Orthorhombic Hg2NiOF4 from first principles

The starting structure is that of Li2VOF4 (Cmc21), with V replaced by Ni, and Li replaced by Hg.

Method
VASP relaxed the atoms and the lattice in PBE+U, with PBE PAW potentials (O, F, Ni_pv, Hg), a 520 eV cutoff, Gaussian smearing of 0.05 eV, U = 6.2 eV on Ni d and 6×6×2 k-points along the computed cell's own vectors. r2SCAN was run once at that geometry, with no U, from the same starting spins. The spins are collinear and spin–orbit coupling is left out, so no moment has an orbital part. An atom's moment is the part within a sphere round it, so the atoms' moments needn't add up to the cell's. In a test, such moments on V to Ni lay typically 0.2 to 0.4 μB from measured ordered moments. In a test, a search of spin orders like the one below ended with antiparallel spins for three in four known antiferromagnets, and with parallel ones for seven in eight ferromagnets.

Computing times, on virtual CPUs of a shared Intel Xeon server
Method | k-points | Work | Runs | Total CPU time
PBE+U (VASP) | 6×6×2 | 1 cell of 16 atoms, relaxed | 4 | 3.1 h
r2SCAN (VASP) | 6×6×2 | 1 cell of 16 atoms, fixed geometry | 1 | 3.2 h
A total includes any relaxation, mostly from another method's geometry, and further runs for band edges, spin states, other properties or references, whose cells and meshes can differ.

A machine-learned potential finds that the relaxed structure, once disturbed, distorts and gains about 5 meV per atom or more. The PBE+U formation energy is against the pure elements, each relaxed by the same method but with no U on Ni. It includes the fitted corrections of Wang et al. (2021) that the Materials Project uses: −0.687 eV for each O, −0.462 eV for each F and −2.541 eV for each Ni. In a test on known compounds, such values lay typically 0.05 eV per atom from measured enthalpies, and over 0.18 in one case of ten. It doesn't show whether the crystal is stable against other compounds.

Structure
The crystal is orthorhombic (Cmc21). Its 16-atom cell in fractional coordinates:
a, b, c = 6.039, 6.039, 10.984 Å; α, β, γ = 90°, 90°, 136.02°
O 0.7888 0.2112 0.4335
O 0.2112 0.7888 0.9335
F 0.5033 0.4967 0.8813
F 0.4202 0.5798 0.6086
F 0.8157 0.1843 0.0487
F 0.2815 0.7185 0.2603
F 0.7185 0.2815 0.7603
F 0.1843 0.8157 0.5487
F 0.4967 0.5033 0.3813
F 0.5798 0.4202 0.1086
Ni 0.332 0.668 0.4396
Ni 0.668 0.332 0.9396
Hg 0.3746 0.6254 0.0583
Hg 0.3099 0.6901 0.7699
Hg 0.6901 0.3099 0.2699
Hg 0.6254 0.3746 0.5583

Spin moments in μB, in the same order of atoms:
PBE+U: 0.05 0.05 0.02 0.02 0.02 0.02 0.02 0.02 0.02 0.02 1.83 1.83 0.00 0.00 0.00 0.00
r2SCAN: 0.10 0.10 0.04 0.03 0.03 0.03 0.03 0.03 0.04 0.03 1.74 1.74 0.00 0.00 0.00 0.00

Results
Net spin moment of the 16-atom cell: PBE+U gives 4.00 μB, r2SCAN gives 4.00 μB
Formation energy: PBE+U gives −1.559 eV/atom
Volume: PBE+U gives 17.38 Å³ per atom

In PBE+U the state given has parallel spins, and a gap at the computed k-points. Its spins started with sizes of 3 μB on Ni. The crystal was first relaxed from a start with parallel spins, and one other pattern of signs was then tried at that geometry. The first state is the one given. The other had antiparallel spins that cancel, and lay within 1 meV per atom of Ni of it, above or below. So small a difference leaves the true order open. The relaxation kept the symmetry of the atoms and their starting spins. Any distortions of under 0.02 Å were then averaged out.